Crystal record: Cd2ZnHgS2Se2 (R3m)

Cd2ZnHgS2Se2 was modelled from CdHgSSe (R3m; itself made from CdS by substitution) by making a 1 + 1 superlattice of Hg and Zn (0001) planes (on the ordered crystal's own axes).

We optimised the atoms and lattice with plane-wave PBE in VASP, keeping the symmetry. We then ran the hybrid PBEsol0 (VASP) on the result. For comparison we relaxed it with the machine-learned potential PET-OMAD-S.

Computing times, on virtual CPUs of a shared server
Method | k-points | Work | Runs | Total CPU time
PBE (VASP) | 6×6×1 to 8×8×8 | 5 cells of 4 to 24 atoms, relaxed | 38 | 3.9 h
r2SCAN+D4 (VASP) | 7×7×7 or 8×8×8 | 3 cells of 4 to 8 atoms, relaxed | 27 | 2.5 h
PBEsol0 (VASP) | 4×4×4 | 3 cells of 4 to 8 atoms, fixed geometry | 3 | 2.3 h
PET-OMAD-S | n/a | 5 cells of 4 to 24 atoms, relaxed, some with elastic constants | 175 | 0.8 min
This crystal was computed as one of a series. A total includes any relaxation, mostly from another method's geometry, and further runs for band edges, spin states, other properties or references, whose cells and meshes can differ.

Spin-orbit coupling is left out of the properties listed below, though the crystal holds Hg. The formation energy's elemental references include the S8 molecule.

The crystal is trigonal (R3m). Its primitive cell in JSON:
{"lattice_angstrom": [[4.2137, 0.0, 0.0], [-2.1068, 3.6492, 0.0], [-2.1068, 1.2164, 13.8264]], "species": ["S", "S", "Se", "Se", "Cd", "Cd", "Zn", "Hg"], "fractional": [[0.6918, 0.3082, 0.0755], [0.1854, 0.8146, 0.5561], [0.4335, 0.5665, 0.3006], [0.9403, 0.0597, 0.8209], [0.0048, 0.9952, 0.0144], [0.4983, 0.5017, 0.4948], [0.7486, 0.2514, 0.2457], [0.2473, 0.7527, 0.742]]}

Band gap (eV): PBE gives 0.08, PBEsol0 gives 1.46
Formation energy (eV/atom): PBE gives −0.527, PET-OMAD-S gives −0.521
Volume per atom (Å³): PBE gives 26.58, PET-OMAD-S gives 25.08
Bulk modulus (GPa): PET-OMAD-S gives 58

The PBE gap is so narrow that the bands may be crossed or inverted. r2SCAN+D4 in the program VASP disagrees on the formation energy, giving −0.663 eV/atom.

At 0 K, PET-OMAD-S finds no imaginary vibration in a supercell of 32 atoms.